Relaxed structures: ZnSnN2

Films of ZnSnN2 with (11-20) faces were cut to different thicknesses. Each has the bulk's composition, and bare surfaces. The in-plane lattice was held at the bulk's, and all atoms relaxed.

The (11-20) surface of ZnSnN2 (P-6m2), 3.6 Å film, relaxed in PBEsol (VASP):
8
Lattice="4.4868 0 0 0 6.288 0 0 0 14.8153" pbc="T T F"
Sn 0 1.093 6.445
N 2.243 1.106 6.405
N 0 3.149 6.61
Zn 2.243 3.036 6.828
Zn 2.243 6.18 7.988
N 0 0.005 8.206
Sn 0 4.237 8.37
N 2.243 4.25 8.41

The (11-20) surface of ZnSnN2 (P-6m2), 5.4 Å film, relaxed in PBEsol (VASP):
12
Lattice="4.4868 0 0 0 6.288 0 0 0 16.6305" pbc="T T F"
Sn 0 1.074 6.456
N 2.243 1.059 6.509
N 0 3.15 6.506
Zn 2.243 3.052 6.692
N 0 0.017 8.315
Zn 2.243 0.026 8.315
Sn 0 4.176 8.315
N 2.243 4.264 8.315
Zn 2.243 3.052 9.938
N 2.243 1.059 10.122
N 0 3.15 10.125
Sn 0 1.074 10.175

The (11-20) surface of ZnSnN2 (P-6m2), 7.3 Å film, relaxed in PBEsol (VASP):
16
Lattice="4.4868 0 0 0 6.288 0 0 0 18.4458" pbc="T T F"
Sn 0 1.067 6.407
N 2.243 1.055 6.475
N 0 3.126 6.578
Zn 2.243 3.031 6.778
N 0 0.025 8.256
Zn 2.243 0.019 8.263
Sn 0 4.2 8.338
N 2.243 4.245 8.38
Sn 0 1.057 10.108
N 2.243 1.101 10.066
N 0 3.169 10.19
Zn 2.243 3.163 10.182
Zn 2.243 6.175 11.667
N 0 6.27 11.868
Sn 0 4.211 12.039
N 2.243 4.199 11.97
